Relaxed structures: ZrS3

Biaxial strain was applied to ZrS3 in the (001) plane. Positive strain is tensile. The atoms and the rest of the lattice relaxed, so that the only stress is the imposed one.

ZrS3 (P21/m), -1.2% biaxial strain in the (001) plane, relaxed in r2SCAN+D3(BJ) (VASP):
{"group": "P2_1/m", "cell": {"a": 5.072, "b": 3.589, "c": 9.043, "beta": 97.18}, "sites": [["S", "2e", 0.0291, 0.75, 0.8297], ["S", "2e", 0.2623, 0.25, 0.5541], ["S", "2e", 0.376, 0.25, 0.1667], ["Zr", "2e", 0.2155, 0.75, 0.3444]]}

ZrS3 (P21/m), -1.2% biaxial strain in the (001) plane, relaxed in rev-vdW-DF2 (Quantum ESPRESSO):
{"group": "P2_1/m", "cell": {"a": 5.071, "b": 3.583, "c": 9.064, "beta": 97.02}, "sites": [["S", "2e", 0.0317, 0.75, 0.8294], ["S", "2e", 0.2622, 0.25, 0.5546], ["S", "2e", 0.3809, 0.25, 0.1668], ["Zr", "2e", 0.2161, 0.75, 0.3443]]}

ZrS3 (P21/m), -1.2% biaxial strain in the (001) plane, relaxed in LDA (SIESTA):
{"group": "P2_1/m", "cell": {"a": 4.968, "b": 3.535, "c": 8.816, "beta": 97.26}, "sites": [["S", "2e", 0.0407, 0.75, 0.8341], ["S", "2e", 0.2628, 0.25, 0.5561], ["S", "2e", 0.3809, 0.25, 0.1605], ["Zr", "2e", 0.2142, 0.75, 0.3408]]}

ZrS3 (P21/m), -2.4% biaxial strain in the (001) plane, relaxed in r2SCAN+D3(BJ) (VASP):
{"group": "P2_1/m", "cell": {"a": 5.011, "b": 3.546, "c": 9.105, "beta": 97.1}, "sites": [["S", "2e", 0.0324, 0.75, 0.8306], ["S", "2e", 0.2622, 0.25, 0.5537], ["S", "2e", 0.3779, 0.25, 0.1662], ["Zr", "2e", 0.215, 0.75, 0.3438]]}

ZrS3 (P21/m), -2.4% biaxial strain in the (001) plane, relaxed in rev-vdW-DF2 (Quantum ESPRESSO):
{"group": "P2_1/m", "cell": {"a": 5.01, "b": 3.54, "c": 9.122, "beta": 96.9}, "sites": [["S", "2e", 0.0349, 0.75, 0.8303], ["S", "2e", 0.262, 0.25, 0.5542], ["S", "2e", 0.3831, 0.25, 0.1659], ["Zr", "2e", 0.2158, 0.75, 0.3436]]}

ZrS3 (P21/m), -2.4% biaxial strain in the (001) plane, relaxed in LDA (SIESTA):
{"group": "P2_1/m", "cell": {"a": 4.908, "b": 3.492, "c": 8.874, "beta": 97.12}, "sites": [["S", "2e", 0.0444, 0.75, 0.8346], ["S", "2e", 0.2626, 0.25, 0.5554], ["S", "2e", 0.3828, 0.25, 0.1591], ["Zr", "2e", 0.2142, 0.75, 0.34]]}

ZrS3 (P21/m), -3.6% biaxial strain in the (001) plane, relaxed in r2SCAN+D3(BJ) (VASP):
{"group": "P2_1/m", "cell": {"a": 4.949, "b": 3.502, "c": 9.163, "beta": 97.01}, "sites": [["S", "2e", 0.0358, 0.75, 0.8315], ["S", "2e", 0.2622, 0.25, 0.5533], ["S", "2e", 0.3797, 0.25, 0.1653], ["Zr", "2e", 0.2146, 0.75, 0.3431]]}

ZrS3 (P21/m), -3.6% biaxial strain in the (001) plane, relaxed in rev-vdW-DF2 (Quantum ESPRESSO):
{"group": "P2_1/m", "cell": {"a": 4.948, "b": 3.496, "c": 9.18, "beta": 96.8}, "sites": [["S", "2e", 0.0384, 0.75, 0.8311], ["S", "2e", 0.262, 0.25, 0.5537], ["S", "2e", 0.385, 0.25, 0.1648], ["Zr", "2e", 0.2155, 0.75, 0.3428]]}

ZrS3 (P21/m), -3.6% biaxial strain in the (001) plane, relaxed in LDA (SIESTA):
{"group": "P2_1/m", "cell": {"a": 4.847, "b": 3.449, "c": 8.931, "beta": 97.06}, "sites": [["S", "2e", 0.0495, 0.75, 0.835], ["S", "2e", 0.2626, 0.25, 0.5547], ["S", "2e", 0.3834, 0.25, 0.1573], ["Zr", "2e", 0.2136, 0.75, 0.339]]}

ZrS3 (P21/m), -3.6% biaxial strain in the (001) plane, other dimensions held, relaxed in r2SCAN+D3(BJ) (VASP):
{"group": "P2_1/m", "cell": {"a": 4.949, "b": 3.502, "c": 8.979, "beta": 97.01}, "sites": [["S", "2e", 0.0369, 0.75, 0.8348], ["S", "2e", 0.2623, 0.25, 0.5548], ["S", "2e", 0.378, 0.25, 0.1594], ["Zr", "2e", 0.2151, 0.75, 0.3411]]}

ZrS3 (P21/m), -3.6% biaxial strain in the (001) plane, other dimensions held, relaxed in rev-vdW-DF2 (Quantum ESPRESSO):
{"group": "P2_1/m", "cell": {"a": 4.948, "b": 3.496, "c": 8.998, "beta": 96.85}, "sites": [["S", "2e", 0.0403, 0.75, 0.8344], ["S", "2e", 0.2622, 0.25, 0.5552], ["S", "2e", 0.3825, 0.25, 0.1588], ["Zr", "2e", 0.2156, 0.75, 0.3407]]}

ZrS3 (P21/m), -3.6% biaxial strain in the (001) plane, other dimensions held, relaxed in LDA (SIESTA):
{"group": "P2_1/m", "cell": {"a": 4.847, "b": 3.449, "c": 8.751, "beta": 97.07}, "sites": [["S", "2e", 0.0518, 0.75, 0.8372], ["S", "2e", 0.2628, 0.25, 0.5563], ["S", "2e", 0.3802, 0.25, 0.1507], ["Zr", "2e", 0.214, 0.75, 0.337]]}
